Relaxed structures: WTaSe2Te2

Hydrostatic pressure was applied to WTaSe2Te2. The atoms and the lattice relaxed at each pressure.

WTaSe2Te2 (P3m1), relaxed in rev-vdW-DF2 (VASP):
{"group": "P3m1", "cell": {"a": 3.49, "c": 13.467}, "sites": [["Se", "1a", 0, 0, 0.126], ["Se", "1b", "1/3", "2/3", 0.6201], ["Ta", "1a", 0, 0, 0.7413], ["Te", "1a", 0, 0, 0.3828], ["Te", "1b", "1/3", "2/3", 0.8848], ["W", "1b", "1/3", "2/3", 0.245]]}

WTaSe2Te2 (P3m1), at 2 GPa, relaxed in rev-vdW-DF2 (VASP):
{"group": "P3m1", "cell": {"a": 3.461, "c": 13.121}, "sites": [["Se", "1a", 0, 0, 0.1221], ["Se", "1b", "1/3", "2/3", 0.6167], ["Ta", "1a", 0, 0, 0.7416], ["Te", "1a", 0, 0, 0.3862], ["Te", "1b", "1/3", "2/3", 0.8889], ["W", "1b", "1/3", "2/3", 0.2444]]}

WTaSe2Te2 (P3m1), at 4 GPa, relaxed in rev-vdW-DF2 (VASP):
{"group": "P3m1", "cell": {"a": 3.435, "c": 12.902}, "sites": [["Se", "1a", 0, 0, 0.1195], ["Se", "1b", "1/3", "2/3", 0.6144], ["Ta", "1a", 0, 0, 0.7418], ["Te", "1a", 0, 0, 0.3886], ["Te", "1b", "1/3", "2/3", 0.8916], ["W", "1b", "1/3", "2/3", 0.2441]]}

WTaSe2Te2 (P3m1), at 8 GPa, relaxed in rev-vdW-DF2 (VASP):
{"group": "P3m1", "cell": {"a": 3.388, "c": 12.631}, "sites": [["Se", "1a", 0, 0, 0.116], ["Se", "1b", "1/3", "2/3", 0.6112], ["Ta", "1a", 0, 0, 0.742], ["Te", "1a", 0, 0, 0.392], ["Te", "1b", "1/3", "2/3", 0.8951], ["W", "1b", "1/3", "2/3", 0.2437]]}
